Relaxed structures: PtCuAl4

In PtCuAl4, a fraction x of the Pt atoms was replaced by Ir. Every composition used one cell of 12 atoms with 2 of these sites, and the atoms and the lattice relaxed.

PtCuAl4 (I422), relaxed in PBEsol:
{"group": "I422", "cell": {"a": 6.088, "c": 4.932}, "sites": [["Al", "8j", 0.1569, 0.3431, 0.25], ["Cu", "2a", 0, 0, 0], ["Pt", "2b", 0, 0, 0.5]]}
